Relaxed structures: SrNiAgGe

Films of SrNiAgGe with (100) faces were cut to different thicknesses. Each has the bulk's composition, and bare surfaces. Indices refer to the conventional cell of the ordered crystal (P4/nmm). The in-plane lattice was held at the bulk's, and all atoms relaxed.

The (100) surface of SrNiAgGe (P4/nmm), 4.0 Å film, relaxed in PBEsol (VASP):
8
Lattice="3.9513 0 0 0 10.8348 0 0 0 14.9819" pbc="T T F"
Ge 0 0.68 5.982
Ag 1.976 5.851 6.689
Sr 0 8.288 6.792
Ni 1.976 10.795 6.761
Ni 0 0.04 8.221
Sr 1.976 2.547 8.19
Ag 0 4.984 8.293
Ge 1.976 10.155 9

The (100) surface of SrNiAgGe (P4/nmm), 5.9 Å film, relaxed in PBEsol (VASP):
12
Lattice="3.9513 0 0 0 10.8348 0 0 0 16.9638" pbc="T T F"
Sr 0 8.629 5.779
Ag 1.976 6.149 6.633
Ge 0 0.824 7.073
Ni 1.976 10.508 7.229
Sr 1.976 2.945 8.482
Ag 0 6.479 8.482
Ge 1.976 8.454 8.482
Ni 0 9.659 8.482
Ni 1.976 10.508 9.734
Ge 0 0.824 9.891
Ag 1.976 6.149 10.33
Sr 0 8.629 11.185

The (100) surface of SrNiAgGe (P4/nmm), 7.9 Å film, relaxed in PBEsol (VASP):
16
Lattice="3.9513 0 0 0 10.8348 0 0 0 18.9456" pbc="T T F"
Sr 0 8.673 6.485
Ag 1.976 6.31 6.88
Ge 0 0.938 7.078
Ni 1.976 10.721 7.553
Sr 1.976 3.232 7.665
Ag 0 5.737 8.594
Ni 0 10.231 8.997
Ge 1.976 9.012 9.228
Ge 0 1.823 9.717
Ni 1.976 0.604 9.949
Ag 1.976 5.097 10.352
Sr 0 7.603 11.281
Ni 0 0.114 11.393
Ge 1.976 9.897 11.867
Ag 0 4.525 12.066
Sr 1.976 2.161 12.461
